Relaxed structures: Ni3Sb

In Ni3Sb, one Sb atom in 8 was replaced by Pb or Bi. All runs used one cell of 32 atoms, in which the atoms and the lattice relaxed.

Ni3Sb (Pm-3n), relaxed in HSE06:
{"group": "Pm-3n", "cell": {"a": 4.666}, "sites": [["Ni", "6d", 0, 0.25, 0.5], ["Sb", "2a", 0, 0, 0]]}

Pb substituting for Sb in Ni3Sb (Pm-3n), 1 in 8, relaxed in r2SCAN:
{"group": "Im-3", "cell": {"a": 9.384}, "sites": [["Ni", "24g", 0, 0.1259, 0.2586], ["Ni", "24g", 0, 0.3751, 0.2477], ["Pb", "2a", 0, 0, 0], ["Sb", "6b", 0, 0, 0.5], ["Sb", "8c", 0.25, 0.25, 0.25]]}

Pb substituting for Sb in Ni3Sb (Pm-3n), 1 in 8, relaxed in PBEsol:
{"group": "Im-3", "cell": {"a": 9.351}, "sites": [["Ni", "24g", 0, 0.1259, 0.2581], ["Ni", "24g", 0, 0.3751, 0.2478], ["Pb", "2a", 0, 0, 0], ["Sb", "6b", 0, 0, 0.5], ["Sb", "8c", 0.25, 0.25, 0.25]]}

Pb substituting for Sb in Ni3Sb (Pm-3n), 1 in 8, relaxed in HSE06:
{"group": "Im-3", "cell": {"a": 9.363}, "sites": [["Ni", "24g", 0, 0.1259, 0.2589], ["Ni", "24g", 0, 0.3751, 0.2473], ["Pb", "2a", 0, 0, 0], ["Sb", "6b", 0, 0, 0.5], ["Sb", "8c", 0.25, 0.25, 0.25]]}

Bi substituting for Sb in Ni3Sb (Pm-3n), 1 in 8, relaxed in r2SCAN (doubtful: the cells may differ in a second way, such as a distortion that only some of them made, so their differences needn't come from the stated change):
{"group": "I23", "cell": {"a": 9.391}, "sites": [["Bi", "2a", 0, 0, 0], ["Ni", "24f", 0.0037, 0.375, 0.2491], ["Ni", "24f", 0.0162, 0.1258, 0.2599], ["Sb", "6b", 0, 0, 0.5], ["Sb", "8c", 0.24, 0.24, 0.76]]}

Bi substituting for Sb in Ni3Sb (Pm-3n), 1 in 8, relaxed in PBEsol (doubtful: the cells may differ in a second way, such as a distortion that only some of them made, so their differences needn't come from the stated change):
{"group": "I23", "cell": {"a": 9.361}, "sites": [["Bi", "2a", 0, 0, 0], ["Ni", "24f", 0.0047, 0.3749, 0.2508], ["Ni", "24f", 0.0259, 0.1255, 0.2607], ["Sb", "6b", 0, 0, 0.5], ["Sb", "8c", 0.2335, 0.2335, 0.7665]]}
